Crystal record: Ga8P4As3Sb (P3m1)

Ga8P4As3Sb was derived from In8P4As3Sb (P3m1; itself made from InP by substitution) by replacing In by Ga.

Method
Structure relaxed by r2SCAN in the program VASP. Also run on that structure: the hybrid HSE06 (VASP). Relaxed separately: PBEsol (VASP) and the machine-learned potential MACE-MPA-0.

Computing times, on virtual CPUs of a shared Intel Xeon server
Method | k-points | One run
r2SCAN (VASP) | 7×7×1 | not given
PBEsol (VASP) | 7×7×1 | not given
SCAN (GPAW) | 7×7×1 | 4.2 min on 4 CPUs
r2SCANh (VASP) | 4×4×1 | not given
HSE06 (VASP) | 4×4×1 | not given
MACE-MPA-0 | n/a | under 1 s on 1 CPU
One run is the wall time to compute the 16-atom cell from scratch, at fixed geometry with those k-points, plus any analysis of its bands, orbitals and charges, which differs between methods.

Spin-orbit coupling is left out of the properties listed below, though the crystal holds Sb. The formation energy's elemental references include orthorhombic P.

Properties
Property | r2SCAN | HSE06 | PBEsol | MACE-MPA-0
Band gap (eV) | 0.04 | 0.46 | 0.00 | n/a
Formation energy (eV/atom) | −0.411 | n/a | −0.290 | −0.337
Volume per atom (Å³) | 22.15 | n/a | 22.02 | 23.01
Bulk modulus (GPa) | n/a | n/a | n/a | 70

The r2SCAN gap is so narrow that the bands may be crossed or inverted.

Stability
At 0 K, MACE-MPA-0 finds no imaginary vibration in a supercell of 64 atoms.

Structure
The crystal is trigonal (P3m1). Its primitive cell in extended XYZ format, in Å:
16
Lattice="3.9555 0 0 -1.9777 3.4255 0 0 0 26.1505" pbc="T T T"
P 0 2.284 2.507
P 0 2.284 8.946
P 1.978 1.142 18.685
P 1.978 1.142 25.521
As 1.978 1.142 5.721
As 1.978 1.142 12.161
As 0 2.284 15.462
Ga 1.978 1.142 3.26
Ga 0 2.284 0.129
Ga 1.978 1.142 9.699
Ga 0 2.284 6.573
Ga 1.978 1.142 16.312
Ga 0 2.284 13.006
Ga 1.978 1.142 23.17
Ga 0 2.284 19.437
Sb 0 2.284 22.078